Relaxed structures: In4Se3S

In In4Se3S, one In atom in 16 (site 1 of 4) was replaced by Ge or Cd. All runs used one cell of 32 atoms, in which the atoms and the lattice relaxed.

Ge substituting for In (site 1 of 4) in In4Se3S (P3m1), 1 in 16, spin-polarized, relaxed in PBE+D3(BJ) (VASP):
{"group": "P3m1", "cell": {"a": 7.994, "c": 16.423}, "sites": [["Ge", "1a", 0, 0, 0.0916], ["In", "1a", 0, 0, 0.9194], ["In", "1b", "1/3", "2/3", 0.4199], ["In", "1b", "1/3", "2/3", 0.5902], ["In", "3d", 0.0006, 0.5003, 0.9113], ["In", "3d", 0.0045, 0.5023, 0.0808], ["In", "3d", 0.3336, 0.1668, 0.5903], ["In", "3d", 0.3337, 0.1669, 0.4199], ["S", "1c", "2/3", "1/3", 0.6585], ["S", "3d", 0.1666, 0.3332, 0.658], ["Se", "1b", "1/3", "2/3", 0.1637], ["Se", "1b", "1/3", "2/3", 0.832], ["Se", "1c", "2/3", "1/3", 0.3394], ["Se", "3d", 0.1666, 0.3331, 0.3403], ["Se", "3d", 0.3301, 0.165, 0.8346], ["Se", "3d", 0.3303, 0.1651, 0.16]]}

Cd substituting for In (site 1 of 4) in In4Se3S (P3m1), 1 in 16, spin-polarized, relaxed in PBE+D3(BJ) (VASP):
{"group": "P3m1", "cell": {"a": 8.047, "c": 16.179}, "sites": [["Cd", "1a", 0, 0, 0.0856], ["In", "1a", 0, 0, 0.9157], ["In", "1b", "1/3", "2/3", 0.4178], ["In", "1b", "1/3", "2/3", 0.591], ["In", "3d", 0.3334, 0.1667, 0.5911], ["In", "3d", 0.3337, 0.1668, 0.418], ["In", "3d", 0.5014, 0.0028, 0.9123], ["In", "3d", 0.5028, 0.0056, 0.0852], ["S", "1c", "2/3", "1/3", 0.6586], ["S", "3d", 0.1667, 0.3335, 0.6585], ["Se", "1b", "1/3", "2/3", 0.1598], ["Se", "1b", "1/3", "2/3", 0.8348], ["Se", "1c", "2/3", "1/3", 0.3386], ["Se", "3d", 0.1665, 0.3331, 0.3386], ["Se", "3d", 0.3323, 0.1661, 0.8326], ["Se", "3d", 0.3349, 0.1675, 0.163]]}
